BaIn2SnO6 (P4/mmm)

BaIn2SnO6 was derived from BaAl2HfO6 (P4/mmm; itself made from LaAlO3 by substitution) by replacing Hf by Sn, then replacing Al by In.

The geometry is from PBEsol (VASP, 520 eV cutoff) under symmetry constraints. Single-point runs followed with r2SCAN (VASP). Values from the machine-learned potential MACE-MPA-0 follow a separate relaxation.

Computing times, on virtual CPUs of a shared server
Method | k-points | One run
PBEsol (VASP) | 8×8×4 | 4.2 min on 1 CPU
r2SCAN (VASP) | 8×8×4 | 5.3 min on 2 CPUs
MACE-MPA-0 | n/a | under 1 s on 1 CPU
One run is the wall time to compute the 10-atom cell from scratch, at fixed geometry with those k-points, plus any analysis of its bands, orbitals and charges, which differs between methods.

A machine-learned potential finds that this structure, once disturbed, distorts and gains at least 419 meV per atom. The density of states is a broadened average over interpolated bands, and can be 20% or more from the value at the Fermi level itself.

The crystal is tetragonal (P4/mmm). Its primitive cell in extended XYZ format, in Å:
10
Lattice="4.152 0 0 0 4.152 0 0 0 8.2568" pbc="T T T"
O 2.076 0 5.969
O 0 2.076 5.969
O 0 0 0
O 2.076 0 2.288
O 0 2.076 2.288
O 0 0 4.128
In 0 0 6.167
In 0 0 2.09
Ba 2.076 2.076 0
Sn 2.076 2.076 4.128

At 0 K, MACE-MPA-0 finds it unstable, with imaginary vibration at the zone centre (down to 196i cm⁻¹).

Method | Formation energy (eV/atom) | Volume per atom (Å³) | Density of states at E_F (states/eV per atom)
PBEsol | −1.365 | 14.23 | 0.90
MACE-MPA-0 | −1.463 | 14.87 | n/a
r2SCAN | n/a | n/a | 0.81

It has no band gap in PBEsol, and the states at the Fermi level are mainly O p.